Trigonal Cu6Se3SCl4 from first principles

Cu6Se3SCl4 was modelled from Hg3Se2Cl2 (I213) by replacing Hg by Cu, then replacing 25% of the Se by S in an ordered pattern.

How was it computed?
Structure relaxed by r2SCAN in the program VASP. Relaxed separately: PBEsol (GPAW) and the machine-learned potential MACE-MPA-0.

Computing times, on virtual CPUs of a shared Intel Xeon server
Method | k-points | One run
r2SCAN (VASP) | 5×5×5 | not given
r2SCAN (GPAW) | 5×5×5 | 4.7 min on 8 CPUs
PBEsol (GPAW) | 5×5×5 | 3 min on 4 CPUs
v2-sregTM (VASP) | 5×5×5 | not given
MACE-MPA-0 | n/a | under 1 s on 1 CPU
PBEsol+DMFT (w2dynamics) | 6×6×6 | not given
One run is the wall time to compute the 14-atom cell from scratch, at fixed geometry with those k-points, plus any analysis of its bands, orbitals and charges, which differs between methods. DMFT's k-points and times are for primitive cells, which can have fewer atoms, and one run covers its bands and all the iterations of its loop.

The formation energy's elemental references include the S8 molecule. The density of states is a broadened average over interpolated bands, and can be 20% or more from the value at the Fermi level itself.

What does the calculation predict?
Property | Method and value
Formation energy (eV/atom) | r2SCAN gives −0.292, PBEsol gives −0.187, MACE-MPA-0 gives −0.261
Volume per atom (Å³) | r2SCAN gives 21.65, PBEsol gives 21.23, MACE-MPA-0 gives 22.83
Bulk modulus (GPa) | MACE-MPA-0 gives 38
Density of states within 0.4 eV of E_F (states/eV per atom) | r2SCAN gives 0.84, PBEsol gives 0.83

It has no band gap in r2SCAN, and the states at the Fermi level are mainly Cu d and Se p. Dynamical mean-field theory (PBEsol+DMFT in w2dynamics; U = 9.4 eV and J = 0.98 eV on Cu d; a static U of 4 eV on Cl p and 3 eV on S p and 3 eV on Se p) describes the paramagnet at 600 K. Such results depend on U and J, and some true Mott insulators stay metals. The paramagnet is a Fermi liquid. It has a mass enhancement of 1.0 and no large unscreened d moment.

What is known of its stability?
At 0 K, MACE-MPA-0 finds no imaginary vibration at the zone centre.

Where are the atoms?
The crystal is trigonal (R3). Its primitive cell in fractional coordinates:
a, b, c = 7.353, 7.322, 7.322 Å; α, β, γ = 109.39°, 109.55°, 109.55°
Cl 0.9419 0.5 0
Cl 0.554 0.5567 0.5548
Cl 0.9992 0.9452 0.502
Cl 0.4972 0.998 0.9433
S 0.4491 0.5 0
Se 0.0518 0.0522 0.0495
Se 0.0024 0.4505 0.5027
Se 0.4997 0.9973 0.4478
Cu 0.3714 0.6068 0.7576
Cu 0.1299 0.8826 0.2522
Cu 0.6138 0.7424 0.3492
Cu 0.8777 0.2478 0.1303
Cu 0.2646 0.1508 0.8932
Cu 0.7473 0.3697 0.6174